V5Mn6Si (Cmmm)

The starting structure is a calculated one from the Alexandria database (agm006136328).

How was it computed?
VASP relaxed the cell in r2SCAN, with PBE PAW potentials (Si, V_sv, Mn_pv), a 500 eV cutoff, Gaussian smearing of 0.1 eV. A copy was also relaxed with PBEsol (GPAW) and the machine-learned potential MACE-MPA-0.

Computing times, on virtual CPUs of a shared Intel Xeon server
Method | k-points | One run
r2SCAN (VASP) | 8×8×6 | not given
PBEsol (GPAW) | 8×8×6 | 16 min on 8 CPUs
MACE-MPA-0 | n/a | under 1 s on 1 CPU
PBEsol+DMFT (w2dynamics) | 8×6×8 | not given
One run is the wall time to compute the 12-atom cell from scratch, at fixed geometry with those k-points, plus any analysis of its bands, orbitals and charges, which differs between methods. DMFT's k-points and times are for primitive cells, which can have fewer atoms, and one run covers its bands and all the iterations of its loop.

r2SCAN tends to overstate a metal's moments. The formation energy's elemental references include antiferromagnetic fcc Mn. The density of states is a broadened average over interpolated bands, and can be 20% or more from the value at the Fermi level itself. The spins were started parallel, and another order may lie lower.

Where are the atoms?
The crystal is orthorhombic (Cmmm). Its primitive cell in fractional coordinates:
a, b, c = 6.662, 6.662, 5.965 Å; α, β, γ = 90°, 90°, 143.15°
Si 0 0 0.5
V 0 0 0
V 0.6665 0.3335 0
V 0.3335 0.6665 0
V 0.6622 0.3378 0.5
V 0.3378 0.6622 0.5
Mn 0.5 0.5 0.2473
Mn 0.5 0.5 0.7527
Mn 0.8332 0.1668 0.2499
Mn 0.1668 0.8332 0.7501
Mn 0.1668 0.8332 0.2499
Mn 0.8332 0.1668 0.7501

What does the calculation predict?
Property | Method and value
Formation energy (eV/atom) | PBEsol gives −0.400, MACE-MPA-0 gives −0.393
Spin moment per atom (μB) | PBEsol gives 0.06
Volume per atom (Å³) | PBEsol gives 11.39, MACE-MPA-0 gives 11.79
Bulk modulus (GPa) | MACE-MPA-0 gives 239
Density of states within 0.4 eV of E_F (states/eV per atom) | PBEsol gives 0.61

OFR2 in the program VASP has no result, as it failed a test of convergence. Dynamical mean-field theory (PBEsol+DMFT in w2dynamics; U = 6 eV and J = 0.76 eV on Mn d; U = 4.9 eV and J = 0.64 eV on V d) describes the paramagnet at 600 K. Such results depend on U and J. The paramagnet is a Fermi liquid. It has a mass enhancement of 1.5 and no large unscreened d moment.

What is known of its stability?
At 0 K, MACE-MPA-0 finds no imaginary vibration at the zone centre.